Relaxed structures: ScInN2

Biaxial strain was applied to ScInN2 in the (0001) plane. Positive strain is tensile. Indices refer to the conventional cell of the ordered crystal (R-3m). On the cubic axes of the simpler crystal in which Sc and In aren't told apart, (0001) is of the type {111}. The atoms and the rest of the lattice relaxed, so that the only stress is the imposed one.

ScInN2 (R-3m), +1.2% biaxial strain in the (0001) plane, relaxed in PBEsol (VASP):
{"group": "R-3m", "cell": {"a": 3.291, "c": 15.463}, "sites": [["In", "3b", 0, 0, 0.5], ["N", "6c", 0, 0, 0.2544], ["Sc", "3a", 0, 0, 0]]}

ScInN2 (R-3m), +2.4% biaxial strain in the (0001) plane, relaxed in PBEsol (VASP):
{"group": "R-3m", "cell": {"a": 3.33, "c": 15.358}, "sites": [["In", "3b", 0, 0, 0.5], ["N", "6c", 0, 0, 0.2544], ["Sc", "3a", 0, 0, 0]]}

ScInN2 (R-3m), +3.6% biaxial strain in the (0001) plane, relaxed in PBEsol (VASP):
{"group": "R-3m", "cell": {"a": 3.369, "c": 15.253}, "sites": [["In", "3b", 0, 0, 0.5], ["N", "6c", 0, 0, 0.2545], ["Sc", "3a", 0, 0, 0]]}

ScInN2 (R-3m), +3.6% biaxial strain in the (0001) plane, other dimensions held, relaxed in PBEsol (VASP):
{"group": "R-3m", "cell": {"a": 3.369, "c": 15.569}, "sites": [["In", "3b", 0, 0, 0.5], ["N", "6c", 0, 0, 0.2545], ["Sc", "3a", 0, 0, 0]]}
